Relaxed structures: LiBiBr4

Biaxial strain was applied to a sheet of LiBiBr4 in its plane. Positive strain is tensile. Only the atoms relaxed in the strained cells.

A sheet of LiBiBr4, relaxed in PBEsol (Quantum ESPRESSO):
6
Lattice="4.044 0 0 0 6.9368 0 0 0 16.366" pbc="T T F"
Br 2.022 1.197 6.506
Br 0 4.546 6.688
Bi 0 0 8.183
Li 2.022 3.468 8.183
Br 0 2.391 9.678
Br 2.022 5.74 9.86

A sheet of LiBiBr4, relaxed in PBE (GPAW):
6
Lattice="4.129 0 0 0 7.1425 0 0 0 16.366" pbc="T T F"
Br 2.065 1.188 6.486
Br 0 4.706 6.7
Bi 0 0 8.183
Li 2.065 3.571 8.183
Br 0 2.436 9.666
Br 2.065 5.955 9.88

A sheet of LiBiBr4, -0.5% biaxial strain in its plane, relaxed in PBEsol (Quantum ESPRESSO):
6
Lattice="4.0237 0 0 0 6.9023 0 0 0 16.366" pbc="T T F"
Br 2.012 1.197 6.499
Br 0 4.519 6.679
Bi 0 0 8.183
Li 2.012 3.451 8.183
Br 0 2.383 9.686
Br 2.012 5.705 9.867

A sheet of LiBiBr4, -0.5% biaxial strain in its plane, relaxed in PBE (GPAW):
6
Lattice="4.1083 0 0 0 7.1076 0 0 0 16.366" pbc="T T F"
Br 2.054 1.191 6.48
Br 0 4.679 6.69
Bi 0 0 8.183
Li 2.054 3.554 8.183
Br 0 2.429 9.676
Br 2.054 5.917 9.886

A sheet of LiBiBr4, +0.5% biaxial strain in its plane, relaxed in PBEsol (Quantum ESPRESSO):
6
Lattice="4.0642 0 0 0 6.9716 0 0 0 16.366" pbc="T T F"
Br 2.032 1.196 6.513
Br 0 4.574 6.697
Bi 0 0 8.183
Li 2.032 3.486 8.183
Br 0 2.398 9.669
Br 2.032 5.776 9.852

A sheet of LiBiBr4, +0.5% biaxial strain in its plane, relaxed in PBE (GPAW):
6
Lattice="4.1496 0 0 0 7.179 0 0 0 16.366" pbc="T T F"
Br 2.075 1.184 6.492
Br 0 4.734 6.71
Bi 0 0 8.183
Li 2.075 3.59 8.183
Br 0 2.445 9.656
Br 2.075 5.995 9.874

A sheet of LiBiBr4, +1% biaxial strain in its plane, relaxed in PBEsol (Quantum ESPRESSO):
6
Lattice="4.0844 0 0 0 7.0063 0 0 0 16.366" pbc="T T F"
Br 2.042 1.194 6.521
Br 0 4.601 6.706
Bi 0 0 8.183
Li 2.042 3.503 8.183
Br 0 2.405 9.66
Br 2.042 5.812 9.845

A sheet of LiBiBr4, +1% biaxial strain in its plane, relaxed in PBE (GPAW):
6
Lattice="4.1703 0 0 0 7.2148 0 0 0 16.366" pbc="T T F"
Br 2.085 1.18 6.498
Br 0 4.762 6.72
Bi 0 0 8.183
Li 2.085 3.607 8.183
Br 0 2.452 9.646
Br 2.085 6.034 9.868
